Relaxed structures: SrFeO2

Superlattices of SrFeO2 and CaFeO2 were built with (001) interfaces. Each has n planes of Sr and then n of Ca, and n was varied. Each stands free: its atoms and lattice relaxed, so the two kinds of layer share one in-plane lattice. The two pure crystals are given unstrained, in the same structure.

SrCaFe2O4 (P4/mmm), 2 + 2 superlattice, spin-polarized, relaxed in PBEsol (VASP):
{"group": "P4/mmm", "cell": {"a": 3.809, "c": 13.333}, "sites": [["Ca", "2h", 0.5, 0.5, 0.1189], ["Fe", "1a", 0, 0, 0], ["Fe", "1b", 0, 0, 0.5], ["Fe", "2g", 0, 0, 0.2314], ["O", "2e", 0, 0.5, 0.5], ["O", "2f", 0, 0.5, 0], ["O", "4i", 0, 0.5, 0.2341], ["Sr", "2h", 0.5, 0.5, 0.3687]]}
